Relaxed structures: ScZr2Bi

Films of ScZr2Bi with (001) faces were cut to different thicknesses. Each has the bulk's composition, and bare surfaces. Indices refer to the conventional cell of the ordered crystal (Cmcm). The in-plane lattice was held at the bulk's, and all atoms relaxed.

ScZr2Bi (Cmcm), relaxed in PBEsol:
{"group": "Cmcm", "cell": {"a": 4.236, "b": 20.78, "c": 4.267}, "sites": [["Bi", "4c", 0, 0.3317, 0.75], ["Sc", "4c", 0, 0.19, 0.75], ["Zr", "4c", 0, 0.0551, 0.25], ["Zr", "4c", 0, 0.4442, 0.25]]}

The (001) surface of ScZr2Bi (Cmcm), 4.3 Å film, relaxed in r2SCAN:
8
Lattice="10.6997 -0.0144 0 -0.863 4.2243 0 0 0 15.1302" pbc="T T F"
Bi 3.036 2.821 6.156
Zr 1.119 0.229 6.415
Zr 9.106 1.86 6.688
Sc 6.067 3.44 7.043
Sc 3.769 0.77 8.087
Zr 0.731 2.35 8.442
Zr 8.718 3.981 8.715
Bi 6.8 1.389 8.975

The (001) surface of ScZr2Bi (Cmcm), 4.3 Å film, relaxed in PBEsol:
8
Lattice="10.6038 0.0047 0 -0.8478 4.15 0 0 0 15.1302" pbc="T T F"
Bi 2.984 2.771 6.139
Zr 1.105 0.226 6.414
Zr 9.027 1.844 6.694
Sc 6.026 3.393 7.025
Sc 3.73 0.762 8.105
Zr 0.729 2.311 8.436
Zr 8.651 3.929 8.716
Bi 6.772 1.383 8.991

The (001) surface of ScZr2Bi (Cmcm), 6.4 Å film, relaxed in r2SCAN:
12
Lattice="10.6997 -0.0144 0 -0.863 4.2243 0 0 0 17.2604" pbc="T T F"
Bi 3.029 2.819 6.391
Zr 1.199 0.245 6.507
Zr 9.148 1.869 6.643
Sc 6.04 3.434 6.617
Sc 3.738 0.764 8.63
Bi 6.705 1.37 8.63
Zr 0.743 2.352 8.63
Zr 8.547 3.947 8.63
Zr 9.148 1.869 10.618
Sc 6.04 3.434 10.643
Zr 1.199 0.245 10.753
Bi 3.029 2.819 10.87

The (001) surface of ScZr2Bi (Cmcm), 6.4 Å film, relaxed in PBEsol:
12
Lattice="10.6038 0.0047 0 -0.8478 4.15 0 0 0 17.2604" pbc="T T F"
Bi 3.008 2.776 6.389
Zr 1.18 0.241 6.531
Sc 6.002 3.388 6.617
Zr 9.078 1.855 6.68
Sc 3.696 0.755 8.63
Bi 6.629 1.354 8.63
Zr 0.765 2.318 8.63
Zr 8.459 3.89 8.63
Zr 9.078 1.855 10.58
Sc 6.002 3.388 10.644
Zr 1.18 0.241 10.729
Bi 3.008 2.776 10.871

The (001) surface of ScZr2Bi (Cmcm), 8.5 Å film, relaxed in r2SCAN:
16
Lattice="10.6997 -0.0144 0 -0.863 4.2243 0 0 0 19.3906" pbc="T T F"
Bi 3.024 2.818 6.262
Zr 1.176 0.24 6.445
Zr 9.08 1.855 6.616
Sc 6.06 3.438 6.686
Sc 3.795 0.775 8.381
Zr 0.714 2.346 8.507
Zr 8.634 3.964 8.674
Bi 6.777 1.385 8.769
Bi 3.059 2.825 10.621
Zr 1.202 0.246 10.716
Zr 9.123 1.864 10.884
Sc 6.042 3.435 11.009
Sc 3.777 0.772 12.704
Zr 0.757 2.355 12.775
Zr 8.661 3.97 12.945
Bi 6.813 1.392 13.129

The (001) surface of ScZr2Bi (Cmcm), 8.5 Å film, relaxed in PBEsol:
16
Lattice="10.6038 0.0047 0 -0.8478 4.15 0 0 0 19.3906" pbc="T T F"
Bi 2.951 2.765 6.252
Zr 1.116 0.228 6.473
Zr 8.981 1.835 6.662
Sc 5.958 3.379 6.743
Sc 3.76 0.768 8.381
Zr 0.722 2.309 8.525
Zr 8.545 3.907 8.688
Bi 6.702 1.369 8.808
Bi 3.054 2.786 10.582
Zr 1.211 0.247 10.702
Zr 9.034 1.846 10.865
Sc 5.996 3.386 11.01
Sc 3.798 0.776 12.647
Zr 0.775 2.32 12.729
Zr 8.64 3.927 12.918
Bi 6.805 1.39 13.139
